Relaxed structures: Co4NiAg

Superlattices of Co4NiAg and Cu4NiAg were built with (100) interfaces. Each has n planes of Co and then n of Cu, and n was varied. Indices refer to the conventional cell of the ordered crystal (Amm2). Each stands free: its atoms and lattice relaxed, so the two kinds of layer share one in-plane lattice. The two pure crystals are given unstrained, in the same structure.

Co4NiAg (Amm2), spin-polarized, relaxed in r2SCAN (GPAW):
{"group": "Amm2", "cell": {"a": 3.717, "b": 3.718, "c": 10.369}, "sites": [["Ag", "2a", 0, 0, 0.6648], ["Co", "2a", 0, 0, 0.3426], ["Co", "2a", 0, 0, 0.9876], ["Co", "2b", 0.5, 0, 0.1699], ["Co", "2b", 0.5, 0, 0.8417], ["Ni", "2b", 0.5, 0, 0.4934]]}

Co2Cu2NiAg (Amm2), 1 + 1 superlattice, spin-polarized, relaxed in r2SCAN (GPAW) (doubtful: it relaxed to a cell whose proportions differ from the given one's by over 8%):
{"group": "Amm2", "cell": {"a": 3.886, "b": 3.399, "c": 11.223}, "sites": [["Ag", "2a", 0, 0, 0.6658], ["Co", "2b", 0.5, 0, 0.1665], ["Co", "2b", 0.5, 0, 0.8375], ["Cu", "2a", 0, 0, 0.3407], ["Cu", "2a", 0, 0, 0.9937], ["Ni", "2b", 0.5, 0, 0.4958]]}

Cu4NiAg (Amm2), relaxed in r2SCAN (GPAW):
{"group": "Amm2", "cell": {"a": 3.676, "b": 3.686, "c": 10.886}, "sites": [["Ag", "2a", 0, 0, 0.6665], ["Cu", "2a", 0, 0, 0.3406], ["Cu", "2a", 0, 0, 0.9948], ["Cu", "2b", 0.5, 0, 0.1642], ["Cu", "2b", 0.5, 0, 0.8404], ["Ni", "2b", 0.5, 0, 0.4935]]}
